Relaxed structures: LaB6

Hydrostatic pressure was applied to LaB6. The atoms and the lattice relaxed at each pressure.

LaB6 (Pm-3m), at 2.5 GPa, relaxed in PBEsol:
{"group": "Pm-3m", "cell": {"a": 4.111}, "sites": [["B", "6f", 0.1994, 0.5, 0.5], ["La", "1a", 0, 0, 0]]}

LaB6 (Pm-3m), at 2.5 GPa, relaxed in r2SCAN:
{"group": "Pm-3m", "cell": {"a": 4.134}, "sites": [["B", "6f", 0.1998, 0.5, 0.5], ["La", "1a", 0, 0, 0]]}

LaB6 (Pm-3m), at 5 GPa, relaxed in PBEsol:
{"group": "Pm-3m", "cell": {"a": 4.094}, "sites": [["B", "6f", 0.1993, 0.5, 0.5], ["La", "1a", 0, 0, 0]]}

LaB6 (Pm-3m), at 5 GPa, relaxed in r2SCAN:
{"group": "Pm-3m", "cell": {"a": 4.116}, "sites": [["B", "6f", 0.1996, 0.5, 0.5], ["La", "1a", 0, 0, 0]]}

LaB6 (Pm-3m), at 10 GPa, relaxed in PBEsol:
{"group": "Pm-3m", "cell": {"a": 4.061}, "sites": [["B", "6f", 0.199, 0.5, 0.5], ["La", "1a", 0, 0, 0]]}

LaB6 (Pm-3m), at 10 GPa, relaxed in r2SCAN:
{"group": "Pm-3m", "cell": {"a": 4.083}, "sites": [["B", "6f", 0.1993, 0.5, 0.5], ["La", "1a", 0, 0, 0]]}
